Relaxed structures: Ga4AlP4As

In Ga4AlP4As, every P atom was replaced by N or Sb. Each began in the structure of Ga4AlP4As, and the atoms and the lattice relaxed within its symmetry.

Ga4AlP4As (Imm2), relaxed in PBEsol+SOC (our DFT code):
{"group": "Imm2", "cell": {"a": 3.882, "b": 3.883, "c": 27.413}, "sites": [["Al", "2b", 0, 0.5, 0.8015], ["As", "2a", 0, 0, 0.1498], ["Ga", "2b", 0, 0.5, 0.2026], ["Ga", "2b", 0, 0.5, 0.4003], ["Ga", "2b", 0, 0.5, 0.597], ["Ga", "2b", 0, 0.5, 0.9986], ["P", "2a", 0, 0, 0.3509], ["P", "2a", 0, 0, 0.5478], ["P", "2a", 0, 0, 0.752], ["P", "2a", 0, 0, 0.9495]]}

Ga4AlP4As (Imm2), relaxed in r2SCAN+SOC (our DFT code):
{"group": "Imm2", "cell": {"a": 3.89, "b": 3.89, "c": 27.475}, "sites": [["Al", "2b", 0, 0.5, 0.8014], ["As", "2a", 0, 0, 0.1498], ["Ga", "2b", 0, 0.5, 0.2026], ["Ga", "2b", 0, 0.5, 0.4002], ["Ga", "2b", 0, 0.5, 0.5971], ["Ga", "2b", 0, 0.5, 0.9986], ["P", "2a", 0, 0, 0.3508], ["P", "2a", 0, 0, 0.5479], ["P", "2a", 0, 0, 0.752], ["P", "2a", 0, 0, 0.9495]]}

Ga4AlP4As (Imm2), relaxed in rMS-RPBEl (VASP):
{"group": "Imm2", "cell": {"a": 3.916, "b": 3.92, "c": 27.703}, "sites": [["Al", "2a", 0, 0, 0.8014], ["As", "2b", 0, 0.5, 0.1499], ["Ga", "2a", 0, 0, 0.2024], ["Ga", "2a", 0, 0, 0.4004], ["Ga", "2a", 0, 0, 0.5973], ["Ga", "2a", 0, 0, 0.9985], ["P", "2b", 0, 0.5, 0.3508], ["P", "2b", 0, 0.5, 0.5479], ["P", "2b", 0, 0.5, 0.7521], ["P", "2b", 0, 0.5, 0.9495]]}

Ga4AlP4As (Imm2), relaxed in LDA (SIESTA):
{"group": "Imm2", "cell": {"a": 3.869, "b": 3.87, "c": 27.322}, "sites": [["Al", "2a", 0, 0, 0.8015], ["As", "2b", 0, 0.5, 0.1498], ["Ga", "2a", 0, 0, 0.2028], ["Ga", "2a", 0, 0, 0.4002], ["Ga", "2a", 0, 0, 0.5969], ["Ga", "2a", 0, 0, 0.9986], ["P", "2b", 0, 0.5, 0.3508], ["P", "2b", 0, 0.5, 0.5478], ["P", "2b", 0, 0.5, 0.7521], ["P", "2b", 0, 0.5, 0.9494]]}

Ga4AlN4As (Imm2), relaxed in PBEsol (VASP):
{"group": "Imm2", "cell": {"a": 3.324, "b": 3.325, "c": 23.526}, "sites": [["Al", "2b", 0, 0.5, 0.8104], ["As", "2a", 0, 0, 0.1515], ["Ga", "2b", 0, 0.5, 0.2226], ["Ga", "2b", 0, 0.5, 0.3978], ["Ga", "2b", 0, 0.5, 0.5803], ["Ga", "2b", 0, 0.5, 0.9889], ["N", "2a", 0, 0, 0.3518], ["N", "2a", 0, 0, 0.5347], ["N", "2a", 0, 0, 0.7687], ["N", "2a", 0, 0, 0.9434]]}

Ga4AlN4As (Imm2), relaxed in PBEsol+SOC (our DFT code):
{"group": "Imm2", "cell": {"a": 3.325, "b": 3.327, "c": 23.5}, "sites": [["Al", "2b", 0, 0.5, 0.8104], ["As", "2a", 0, 0, 0.1515], ["Ga", "2b", 0, 0.5, 0.2225], ["Ga", "2b", 0, 0.5, 0.3978], ["Ga", "2b", 0, 0.5, 0.5804], ["Ga", "2b", 0, 0.5, 0.9889], ["N", "2a", 0, 0, 0.3517], ["N", "2a", 0, 0, 0.5348], ["N", "2a", 0, 0, 0.7686], ["N", "2a", 0, 0, 0.9434]]}

Ga4AlN4As (Imm2), relaxed in r2SCAN+SOC (our DFT code):
{"group": "Imm2", "cell": {"a": 3.339, "b": 3.341, "c": 23.283}, "sites": [["Al", "2a", 0, 0, 0.8101], ["As", "2b", 0, 0.5, 0.1515], ["Ga", "2a", 0, 0, 0.2216], ["Ga", "2a", 0, 0, 0.3977], ["Ga", "2a", 0, 0, 0.5813], ["Ga", "2a", 0, 0, 0.9891], ["N", "2b", 0, 0.5, 0.3515], ["N", "2b", 0, 0.5, 0.5349], ["N", "2b", 0, 0.5, 0.7686], ["N", "2b", 0, 0.5, 0.9435]]}

Ga4AlN4As (Imm2), relaxed in rMS-RPBEl (VASP):
{"group": "Imm2", "cell": {"a": 3.349, "b": 3.354, "c": 23.607}, "sites": [["Al", "2b", 0, 0.5, 0.1898], ["As", "2a", 0, 0, 0.3483], ["Ga", "2b", 0, 0.5, 0.0108], ["Ga", "2b", 0, 0.5, 0.4191], ["Ga", "2b", 0, 0.5, 0.6026], ["Ga", "2b", 0, 0.5, 0.7775], ["N", "2a", 0, 0, 0.1488], ["N", "2a", 0, 0, 0.5567], ["N", "2a", 0, 0, 0.7313], ["N", "2a", 0, 0, 0.9651]]}

Ga4AlN4As (Imm2), relaxed in LDA (SIESTA):
{"group": "Imm2", "cell": {"a": 3.311, "b": 3.313, "c": 23.323}, "sites": [["Al", "2a", 0, 0, 0.8105], ["As", "2b", 0, 0.5, 0.1516], ["Ga", "2a", 0, 0, 0.2226], ["Ga", "2a", 0, 0, 0.3976], ["Ga", "2a", 0, 0, 0.5804], ["Ga", "2a", 0, 0, 0.9887], ["N", "2b", 0, 0.5, 0.3517], ["N", "2b", 0, 0.5, 0.5346], ["N", "2b", 0, 0.5, 0.769], ["N", "2b", 0, 0.5, 0.9433]]}

Ga4AlSb4As (Imm2), relaxed in PBEsol+SOC (our DFT code):
{"group": "Imm2", "cell": {"a": 4.273, "b": 4.274, "c": 30.075}, "sites": [["Al", "2a", 0, 0, 0.2028], ["As", "2b", 0, 0.5, 0.3504], ["Ga", "2a", 0, 0, 0.3948], ["Ga", "2a", 0, 0, 0.5994], ["Ga", "2a", 0, 0, 0.806], ["Ga", "2a", 0, 0, 0.997], ["Sb", "2b", 0, 0.5, 0.1507], ["Sb", "2b", 0, 0.5, 0.5482], ["Sb", "2b", 0, 0.5, 0.7547], ["Sb", "2b", 0, 0.5, 0.946]]}

Ga4AlSb4As (Imm2), relaxed in r2SCAN+SOC (our DFT code):
{"group": "Imm2", "cell": {"a": 4.283, "b": 4.285, "c": 30.191}, "sites": [["Al", "2a", 0, 0, 0.2028], ["As", "2b", 0, 0.5, 0.3504], ["Ga", "2a", 0, 0, 0.3948], ["Ga", "2a", 0, 0, 0.5994], ["Ga", "2a", 0, 0, 0.8059], ["Ga", "2a", 0, 0, 0.9971], ["Sb", "2b", 0, 0.5, 0.1508], ["Sb", "2b", 0, 0.5, 0.5483], ["Sb", "2b", 0, 0.5, 0.7546], ["Sb", "2b", 0, 0.5, 0.946]]}

Ga4AlSb4As (Imm2), relaxed in rMS-RPBEl (VASP):
{"group": "Imm2", "cell": {"a": 4.323, "b": 4.336, "c": 30.32}, "sites": [["Al", "2a", 0, 0, 0.2026], ["As", "2b", 0, 0.5, 0.3502], ["Ga", "2a", 0, 0, 0.3947], ["Ga", "2a", 0, 0, 0.5998], ["Ga", "2a", 0, 0, 0.8054], ["Ga", "2a", 0, 0, 0.9974], ["Sb", "2b", 0, 0.5, 0.1508], ["Sb", "2b", 0, 0.5, 0.5486], ["Sb", "2b", 0, 0.5, 0.7544], ["Sb", "2b", 0, 0.5, 0.9462]]}

Ga4AlSb4As (Imm2), relaxed in LDA (SIESTA):
{"group": "Imm2", "cell": {"a": 4.255, "b": 4.257, "c": 29.947}, "sites": [["Al", "2a", 0, 0, 0.2027], ["As", "2b", 0, 0.5, 0.3504], ["Ga", "2a", 0, 0, 0.395], ["Ga", "2a", 0, 0, 0.5994], ["Ga", "2a", 0, 0, 0.8058], ["Ga", "2a", 0, 0, 0.9971], ["Sb", "2b", 0, 0.5, 0.1507], ["Sb", "2b", 0, 0.5, 0.5483], ["Sb", "2b", 0, 0.5, 0.7546], ["Sb", "2b", 0, 0.5, 0.946]]}
